Relaxed structures: Sr2CrReO6

In Sr2CrReO6, a fraction x of the Sr atoms was replaced by Ca. Every composition used one cell of 10 atoms with 2 of these sites, and the atoms and the lattice relaxed.

Sr2CrReO6 (Fm-3m), spin-polarized, unstable to distortion according to a learned potential, relaxed in PBE (Quantum ESPRESSO) (doubtful):
{"group": "Fm-3m", "cell": {"a": 7.854}, "sites": [["Cr", "4b", 0, 0, 0.5], ["O", "24e", 0, 0, 0.25], ["Re", "4a", 0, 0, 0], ["Sr", "8c", 0.25, 0.25, 0.25]]}
